MgSc3S (Cmcm)

MgSc3S was built from MgSc3O (Pm-3m; itself a constructed crystal) by relaxing it anew from a structure of space group Cmcm, then replacing O by S.

We optimised the atoms and lattice with plane-wave r2SCAN in VASP, keeping the symmetry. For comparison we relaxed it with PBEsol (GPAW) and the machine-learned potential SevenNet-l3i5.

Computing times, on virtual CPUs of a shared Intel Xeon server
Method | k-points | One run
r2SCAN (VASP) | 10×10×4 | not given
PBEsol (GPAW) | 10×10×4 | 54 min on 8 CPUs
TM (VASP) | 10×10×4 | not given
SevenNet-l3i5 | n/a | under 1 s on 1 CPU
One run is the wall time to compute the 10-atom cell from scratch, at fixed geometry with those k-points, plus any analysis of its bands, orbitals and charges, which differs between methods.

The formation energy's elemental references include the S8 molecule. The density of states is a broadened average over interpolated bands, and can be 20% or more from the value at the Fermi level itself.

data_MgSc3S
_symmetry_space_group_name_H-M 'Cmcm'
_symmetry_Int_Tables_number 63
_cell_length_a 3.592
_cell_length_b 12.433
_cell_length_c 9.966
_cell_angle_alpha 90
_cell_angle_beta 90
_cell_angle_gamma 90
loop_
_atom_site_label
_atom_site_fract_x
_atom_site_fract_y
_atom_site_fract_z
S1 0 0 0
Mg1 0 0.2551 0.25
Sc1 0 0.0338 0.75
Sc2 0 0.6383 0.039

At 0 K, SevenNet-l3i5 finds no imaginary vibration in a supercell of 40 atoms.

Formation energy (eV/atom): r2SCAN gives −0.845, SevenNet-l3i5 gives −0.744
Volume per atom (Å³): r2SCAN gives 22.26, PBEsol gives 21.49, SevenNet-l3i5 gives 21.62
Bulk modulus (GPa): SevenNet-l3i5 gives 78
Density of states at E_F (states/eV per atom): r2SCAN gives 0.80, PBEsol gives 0.87

It has no band gap in r2SCAN, and the states at the Fermi level are mainly Sc d.